Tetragonal Ba2BiVO6 from first principles

The starting structure is that of SrTiO3 (I4/mcm), with Sr replaced by Ba and Ti replaced by equal parts of Bi and V in one ordered arrangement.

VASP relaxed the cell in PBEsol, with PBE PAW potentials (O, V_sv, Ba_sv, Bi_d), a 520 eV cutoff, Gaussian smearing of 0.1 eV. That geometry also served for LAK (VASP) and PBE (Quantum ESPRESSO). A copy was also relaxed with the machine-learned potential PET-OMat-S.

Computing times, on virtual CPUs of a shared server
Method | k-points | One run
PBEsol (VASP) | 8×8×8 | not given
PBE (Quantum ESPRESSO) | 8×8×8 | 8.9 min on 4 CPUs
LAK (VASP) | 8×8×8 | not given
PET-OMat-S | n/a | under 1 s on 1 CPU
One run is the wall time to compute the 10-atom cell from scratch, at fixed geometry with those k-points, plus any analysis of its bands, orbitals and charges, which differs between methods.

A machine-learned potential finds that this structure, once disturbed, distorts and gains at least 16 meV per atom. Spin-orbit coupling is left out of the properties listed below, though the crystal holds Bi.

The crystal is tetragonal (I4/m). Its primitive cell in POSCAR format:
Ba2BiVO6
1.0
-2.9479 2.9479 4.205
2.9479 -2.9479 4.205
2.9479 2.9479 -4.205
O V Ba Bi
6 1 2 1
Direct
0.8053 0.2542 0.0595
0.2542 0.1947 0.4489
0.7458 0.8053 0.5511
0.1947 0.7458 0.9405
0.7749 0.7749 0
0.2251 0.2251 0
0 0 0
0.75 0.25 0.5
0.25 0.75 0.5
0.5 0.5 0

Property | Method and value
Band gap (eV) | PBEsol gives 0.81, LAK gives 1.14, PBE gives 0.91
Formation energy (eV/atom) | PBEsol gives −2.385
Volume per atom (Å³) | PBEsol gives 14.62, PET-OMat-S gives 15.23
Bulk modulus (GPa) | PET-OMat-S gives 125
Harmonic-mean hole mass (m_e) | PBEsol gives 0.31

In PBEsol the gap is indirect; the valence edge is mainly O p and Bi s; the conduction edge is mainly V d.

At 0 K, PET-OMat-S finds it unstable, with imaginary vibration at the zone centre (down to 117i cm⁻¹).